MgIn2HfO6 (P-3m1)

This crystal was derived from MgAl2HfO6 (P-3m1; itself made from YScO3 by substitution) by replacing Al by In.

Method
The geometry is from r2SCAN (our DFT code, 500 eV cutoff) under symmetry constraints. Single-point runs followed with the hybrid HSE03 (our DFT code). Values from PBEsol (our DFT code) and the machine-learned potential MACE-MPA-0 follow a separate relaxation.

Computing times, on virtual CPUs of a shared Intel Xeon (Granite Rapids) server
Method | k-points | One run
r2SCAN (our DFT code) | 10×10×3 | 90 s on 1 CPU
r2SCAN (VASP) | 10×10×3 | not given
PBEsol (our DFT code) | 10×10×3 | 41 s on 1 CPU
mBJ (VASP) | 10×10×3 | not given
HSE03 (our DFT code) | 5×5×2 | 3.4 min on 1 CPU
MACE-MPA-0 | n/a | under 1 s on 1 CPU
One run is the wall time to compute the 10-atom cell from scratch, at fixed geometry with those k-points, plus any analysis of its bands, orbitals and charges, which differs between methods.

Structure
data_MgIn2HfO6
_symmetry_space_group_name_H-M 'P-3m1'
_symmetry_Int_Tables_number 164
_cell_length_a 3.481
_cell_length_b 3.481
_cell_length_c 12.072
_cell_angle_alpha 90
_cell_angle_beta 90
_cell_angle_gamma 120
loop_
_atom_site_label
_atom_site_fract_x
_atom_site_fract_y
_atom_site_fract_z
O1 0.3333 0.6667 0.4178
O2 0.3333 0.6667 0.0637
O3 0 0 0.1997
Mg1 0 0 0.5
In1 0.3333 0.6667 0.2526
Hf1 0 0 0

Hf has 8 O at 2.15 to 2.41 Å; Mg has 6 O at 2.24 Å; In has 5 O at 1.99 to 2.28 Å.

Properties
Property | r2SCAN | HSE03 | PBEsol | MACE-MPA-0
Band gap (eV) | 1.94 | 2.66 | 1.46 | n/a
Formation energy (eV/atom) | −2.432 | n/a | −2.241 | −2.352
Volume per atom (Å³) | 12.67 | n/a | 12.61 | 13.00
Bulk modulus (GPa) | n/a | n/a | n/a | 149
Harmonic-mean electron mass (m_e) | 0.334 | n/a | 0.294 | n/a

In r2SCAN the gap is direct; the valence edge is mainly O p; the conduction edge is mainly In s, O s and O p. mBJ in the program VASP disagrees on the harmonic-mean electron mass, giving 0.452 m_e.

Stability
At 0 K, MACE-MPA-0 finds no imaginary vibration in a supercell of 40 atoms.